Relaxed structures: In5AlAs6

A uniaxial stress strained In5AlAs6 along [1-100]. Positive strain is tensile. The atoms and the rest of the lattice relaxed, so that the only stress is the imposed one.

In5AlAs6 (P3m1), relaxed in N12 (VASP):
{"group": "P3m1", "cell": {"a": 4.235, "c": 20.928}, "sites": [["Al", "1a", 0, 0, 0.1667], ["As", "1a", 0, 0, 0.2837], ["As", "1a", 0, 0, 0.6232], ["As", "1a", 0, 0, 0.9625], ["As", "1c", "2/3", "1/3", 0.1331], ["As", "1c", "2/3", "1/3", 0.4535], ["As", "1c", "2/3", "1/3", 0.7929], ["In", "1a", 0, 0, 0.4973], ["In", "1a", 0, 0, 0.8368], ["In", "1c", "2/3", "1/3", 0.0066], ["In", "1c", "2/3", "1/3", 0.3277], ["In", "1c", "2/3", "1/3", 0.6671]]}

In5AlAs6 (P3m1), -0.75% uniaxial strain along [1-100], relaxed in r2SCAN (our DFT code):
{"group": "Cm", "cell": {"a": 7.317, "b": 4.269, "c": 21.059, "beta": 90.0}, "sites": [["Al", "2a", 0.4994, 0.5, 0.1669], ["As", "2a", 0.0015, 0, 0.2839], ["As", "2a", 0.0017, 0, 0.6231], ["As", "2a", 0.0018, 0, 0.9622], ["As", "2a", 0.1649, 0.5, 0.4536], ["As", "2a", 0.165, 0.5, 0.7927], ["As", "2a", 0.1653, 0.5, 0.1327], ["In", "2a", 0.1669, 0.5, 0.3282], ["In", "2a", 0.167, 0.5, 0.6671], ["In", "2a", 0.1671, 0.5, 0.0064], ["In", "2a", 0.4996, 0.5, 0.4976], ["In", "2a", 0.4997, 0.5, 0.8366]]}

In5AlAs6 (P3m1), -0.75% uniaxial strain along [1-100], relaxed in PBEsol (our DFT code):
{"group": "Cm", "cell": {"a": 7.296, "b": 4.259, "c": 21.001, "beta": 90.01}, "sites": [["Al", "2a", 0.4994, 0.5, 0.1665], ["As", "2a", 0.0015, 0, 0.284], ["As", "2a", 0.0016, 0, 0.6231], ["As", "2a", 0.0018, 0, 0.9622], ["As", "2a", 0.1651, 0.5, 0.4536], ["As", "2a", 0.1651, 0.5, 0.1327], ["As", "2a", 0.1651, 0.5, 0.7927], ["In", "2a", 0.0001, 0, 0.4976], ["In", "2a", 0.0002, 0, 0.8368], ["In", "2a", 0.1665, 0.5, 0.6672], ["In", "2a", 0.1667, 0.5, 0.3282], ["In", "2a", 0.1669, 0.5, 0.0065]]}

In5AlAs6 (P3m1), -0.75% uniaxial strain along [1-100], relaxed in HSE06 (our DFT code):
{"group": "Cm", "cell": {"a": 7.323, "b": 4.272, "c": 21.038, "beta": 90.0}, "sites": [["Al", "2a", 0.4995, 0.5, 0.1668], ["As", "2a", 0.0014, 0, 0.2842], ["As", "2a", 0.0016, 0, 0.6233], ["As", "2a", 0.0017, 0, 0.9622], ["As", "2a", 0.1651, 0.5, 0.4538], ["As", "2a", 0.1651, 0.5, 0.7928], ["As", "2a", 0.1653, 0.5, 0.1326], ["In", "2a", 0.1668, 0.5, 0.3281], ["In", "2a", 0.167, 0.5, 0.667], ["In", "2a", 0.167, 0.5, 0.0062], ["In", "2a", 0.4997, 0.5, 0.4975], ["In", "2a", 0.4998, 0.5, 0.8365]]}

In5AlAs6 (P3m1), -1.5% uniaxial strain along [1-100], relaxed in r2SCAN (our DFT code):
{"group": "Cm", "cell": {"a": 7.262, "b": 4.281, "c": 21.082, "beta": 90.01}, "sites": [["Al", "2a", 0.4988, 0.5, 0.1669], ["As", "2a", 0.0032, 0, 0.2838], ["As", "2a", 0.0035, 0, 0.623], ["As", "2a", 0.0036, 0, 0.9621], ["As", "2a", 0.1631, 0.5, 0.4535], ["As", "2a", 0.1632, 0.5, 0.7926], ["As", "2a", 0.1638, 0.5, 0.1326], ["In", "2a", 0.1671, 0.5, 0.3283], ["In", "2a", 0.1675, 0.5, 0.6672], ["In", "2a", 0.1676, 0.5, 0.0065], ["In", "2a", 0.4992, 0.5, 0.4977], ["In", "2a", 0.4993, 0.5, 0.8368]]}

In5AlAs6 (P3m1), -1.5% uniaxial strain along [1-100], relaxed in PBEsol (our DFT code):
{"group": "Cm", "cell": {"a": 7.241, "b": 4.272, "c": 21.026, "beta": 90.01}, "sites": [["Al", "2a", 0.4987, 0.5, 0.1666], ["As", "2a", 0.0033, 0, 0.2838], ["As", "2a", 0.0035, 0, 0.623], ["As", "2a", 0.0038, 0, 0.9621], ["As", "2a", 0.1632, 0.5, 0.4535], ["As", "2a", 0.1632, 0.5, 0.7926], ["As", "2a", 0.1634, 0.5, 0.1326], ["In", "2a", 0.167, 0.5, 0.3283], ["In", "2a", 0.1671, 0.5, 0.6673], ["In", "2a", 0.1674, 0.5, 0.0067], ["In", "2a", 0.4996, 0.5, 0.4977], ["In", "2a", 0.4997, 0.5, 0.8369]]}

In5AlAs6 (P3m1), -1.5% uniaxial strain along [1-100], relaxed in HSE06 (our DFT code):
{"group": "Cm", "cell": {"a": 7.268, "b": 4.284, "c": 21.062, "beta": 90.01}, "sites": [["Al", "2a", 0.4989, 0.5, 0.1669], ["As", "2a", 0.003, 0, 0.284], ["As", "2a", 0.0033, 0, 0.6232], ["As", "2a", 0.0034, 0, 0.9621], ["As", "2a", 0.1634, 0.5, 0.4537], ["As", "2a", 0.1635, 0.5, 0.7927], ["As", "2a", 0.1639, 0.5, 0.1325], ["In", "2a", 0.167, 0.5, 0.3282], ["In", "2a", 0.1673, 0.5, 0.6671], ["In", "2a", 0.1674, 0.5, 0.0063], ["In", "2a", 0.4994, 0.5, 0.4976], ["In", "2a", 0.4995, 0.5, 0.8366]]}

In5AlAs6 (P3m1), -2.25% uniaxial strain along [1-100], relaxed in r2SCAN (our DFT code):
{"group": "Cm", "cell": {"a": 7.207, "b": 4.295, "c": 21.103, "beta": 90.01}, "sites": [["Al", "2a", 0.4982, 0.5, 0.167], ["As", "2a", 0.005, 0, 0.2837], ["As", "2a", 0.0055, 0, 0.6229], ["As", "2a", 0.0056, 0, 0.962], ["As", "2a", 0.1612, 0.5, 0.4534], ["As", "2a", 0.1613, 0.5, 0.7925], ["As", "2a", 0.1623, 0.5, 0.1326], ["In", "2a", 0.1674, 0.5, 0.3284], ["In", "2a", 0.168, 0.5, 0.6673], ["In", "2a", 0.1681, 0.5, 0.0066], ["In", "2a", 0.4987, 0.5, 0.4978], ["In", "2a", 0.4989, 0.5, 0.8369]]}

In5AlAs6 (P3m1), -2.25% uniaxial strain along [1-100], relaxed in PBEsol (our DFT code):
{"group": "Cm", "cell": {"a": 7.185, "b": 4.285, "c": 21.049, "beta": 90.01}, "sites": [["Al", "2a", 0.4979, 0.5, 0.1667], ["As", "2a", 0.0053, 0, 0.2837], ["As", "2a", 0.0056, 0, 0.6229], ["As", "2a", 0.0059, 0, 0.962], ["As", "2a", 0.1611, 0.5, 0.4534], ["As", "2a", 0.1612, 0.5, 0.7925], ["As", "2a", 0.1616, 0.5, 0.1325], ["In", "2a", 0.1675, 0.5, 0.3283], ["In", "2a", 0.1677, 0.5, 0.6674], ["In", "2a", 0.168, 0.5, 0.0068], ["In", "2a", 0.499, 0.5, 0.4978], ["In", "2a", 0.4992, 0.5, 0.837]]}

In5AlAs6 (P3m1), -2.25% uniaxial strain along [1-100], relaxed in N12 (VASP):
{"group": "Cm", "cell": {"a": 7.17, "b": 4.274, "c": 20.997, "beta": 90.01}, "sites": [["Al", "2a", 0.4983, 0.5, 0.1669], ["As", "2a", 0.0047, 0, 0.2833], ["As", "2a", 0.005, 0, 0.6229], ["As", "2a", 0.0053, 0, 0.9623], ["As", "2a", 0.1617, 0.5, 0.4532], ["As", "2a", 0.1618, 0.5, 0.7926], ["As", "2a", 0.1623, 0.5, 0.1329], ["In", "2a", 0.1671, 0.5, 0.3279], ["In", "2a", 0.1672, 0.5, 0.6674], ["In", "2a", 0.1676, 0.5, 0.0069], ["In", "2a", 0.4994, 0.5, 0.4976], ["In", "2a", 0.4997, 0.5, 0.8371]]}

In5AlAs6 (P3m1), -2.25% uniaxial strain along [1-100], relaxed in HSE06 (our DFT code):
{"group": "Cm", "cell": {"a": 7.212, "b": 4.296, "c": 21.084, "beta": 90.01}, "sites": [["Al", "2a", 0.4983, 0.5, 0.1669], ["As", "2a", 0.0047, 0, 0.2839], ["As", "2a", 0.0051, 0, 0.6231], ["As", "2a", 0.0053, 0, 0.9621], ["As", "2a", 0.1615, 0.5, 0.4536], ["As", "2a", 0.1617, 0.5, 0.7926], ["As", "2a", 0.1624, 0.5, 0.1324], ["In", "2a", 0.1673, 0.5, 0.3283], ["In", "2a", 0.1677, 0.5, 0.6672], ["In", "2a", 0.1678, 0.5, 0.0065], ["In", "2a", 0.499, 0.5, 0.4977], ["In", "2a", 0.4992, 0.5, 0.8368]]}

In5AlAs6 (P3m1), -2.25% uniaxial strain along [1-100], other dimensions held, relaxed in r2SCAN (our DFT code):
{"group": "Cm", "cell": {"a": 7.207, "b": 4.257, "c": 21.034, "beta": 90.0}, "sites": [["Al", "2a", 0.4987, 0.5, 0.1669], ["As", "2a", 0.0037, 0, 0.2835], ["As", "2a", 0.004, 0, 0.6229], ["As", "2a", 0.0041, 0, 0.962], ["As", "2a", 0.1626, 0.5, 0.4533], ["As", "2a", 0.1627, 0.5, 0.7925], ["As", "2a", 0.1634, 0.5, 0.1326], ["In", "2a", 0.1672, 0.5, 0.3284], ["In", "2a", 0.1676, 0.5, 0.6674], ["In", "2a", 0.1677, 0.5, 0.0068], ["In", "2a", 0.499, 0.5, 0.4978], ["In", "2a", 0.4991, 0.5, 0.837]]}

In5AlAs6 (P3m1), -2.25% uniaxial strain along [1-100], other dimensions held, relaxed in PBEsol (our DFT code):
{"group": "Cm", "cell": {"a": 7.185, "b": 4.244, "c": 20.978, "beta": 90.0}, "sites": [["Al", "2a", 0.4985, 0.5, 0.1666], ["As", "2a", 0.0038, 0, 0.2836], ["As", "2a", 0.0039, 0, 0.6228], ["As", "2a", 0.0042, 0, 0.962], ["As", "2a", 0.1627, 0.5, 0.4533], ["As", "2a", 0.1628, 0.5, 0.7925], ["As", "2a", 0.163, 0.5, 0.1325], ["In", "2a", 0.1672, 0.5, 0.3284], ["In", "2a", 0.1672, 0.5, 0.6675], ["In", "2a", 0.1676, 0.5, 0.0069], ["In", "2a", 0.4994, 0.5, 0.4978], ["In", "2a", 0.4995, 0.5, 0.8371]]}

In5AlAs6 (P3m1), -2.25% uniaxial strain along [1-100], other dimensions held, relaxed in HSE06 (our DFT code):
{"group": "Cm", "cell": {"a": 7.212, "b": 4.26, "c": 21.012, "beta": 90.0}, "sites": [["Al", "2a", 0.4987, 0.5, 0.1668], ["As", "2a", 0.0035, 0, 0.2838], ["As", "2a", 0.0038, 0, 0.623], ["As", "2a", 0.0039, 0, 0.9621], ["As", "2a", 0.1628, 0.5, 0.4535], ["As", "2a", 0.163, 0.5, 0.7925], ["As", "2a", 0.1635, 0.5, 0.1325], ["In", "2a", 0.1671, 0.5, 0.3283], ["In", "2a", 0.1675, 0.5, 0.6673], ["In", "2a", 0.1676, 0.5, 0.0066], ["In", "2a", 0.4992, 0.5, 0.4978], ["In", "2a", 0.4993, 0.5, 0.8368]]}
